Relaxed structures: La4RhAg2In

In La4RhAg2In, every Ag atom was replaced by Li or Au. Each began in the structure of La4RhAg2In, and the atoms and the lattice relaxed within its symmetry.

La4RhLi2In (R-3m), relaxed in PBEsol (VASP):
{"group": "R-3m", "cell": {"a": 5.317, "c": 25.618}, "sites": [["In", "3b", 0, 0, 0.5], ["La", "6c", 0, 0, 0.1094], ["La", "6c", 0, 0, 0.3661], ["Li", "6c", 0, 0, 0.2349], ["Rh", "3a", 0, 0, 0]]}

La4RhAu2In (R-3m), unstable to distortion according to a learned potential, relaxed in PBEsol (VASP):
{"group": "R-3m", "cell": {"a": 5.277, "c": 25.382}, "sites": [["Au", "6c", 0, 0, 0.2354], ["In", "3b", 0, 0, 0.5], ["La", "6c", 0, 0, 0.1117], ["La", "6c", 0, 0, 0.3654], ["Rh", "3a", 0, 0, 0]]}
